Relaxed structures: Co2AgCu

Biaxial strain was applied to Co2AgCu in the (0001) plane. Positive strain is tensile. The atoms and the rest of the lattice relaxed, so that the only stress is the imposed one.

Co2AgCu (R3m), -1% biaxial strain in the (0001) plane, spin-polarized, relaxed in PBEsol (VASP):
{"group": "R3m", "cell": {"a": 2.571, "c": 25.513}, "sites": [["Ag", "3a", 0, 0, 0.4993], ["Co", "3a", 0, 0, 0.0026], ["Co", "3a", 0, 0, 0.7419], ["Cu", "3a", 0, 0, 0.2561]]}

Co2AgCu (R3m), +1% biaxial strain in the (0001) plane, spin-polarized, relaxed in PBEsol (VASP):
{"group": "R3m", "cell": {"a": 2.623, "c": 25.159}, "sites": [["Ag", "3a", 0, 0, 0.4994], ["Co", "3a", 0, 0, 0.0026], ["Co", "3a", 0, 0, 0.742], ["Cu", "3a", 0, 0, 0.256]]}

Co2AgCu (R3m), +2% biaxial strain in the (0001) plane, spin-polarized, relaxed in PBEsol (VASP):
{"group": "R3m", "cell": {"a": 2.649, "c": 24.977}, "sites": [["Ag", "3a", 0, 0, 0.5005], ["Co", "3a", 0, 0, 0.258], ["Co", "3a", 0, 0, 0.9974], ["Cu", "3a", 0, 0, 0.7441]]}

Co2AgCu (R3m), +2% biaxial strain in the (0001) plane, other dimensions held, spin-polarized, relaxed in PBEsol (VASP):
{"group": "R3m", "cell": {"a": 2.649, "c": 25.336}, "sites": [["Ag", "3a", 0, 0, 0.5006], ["Co", "3a", 0, 0, 0.2583], ["Co", "3a", 0, 0, 0.9972], ["Cu", "3a", 0, 0, 0.7439]]}
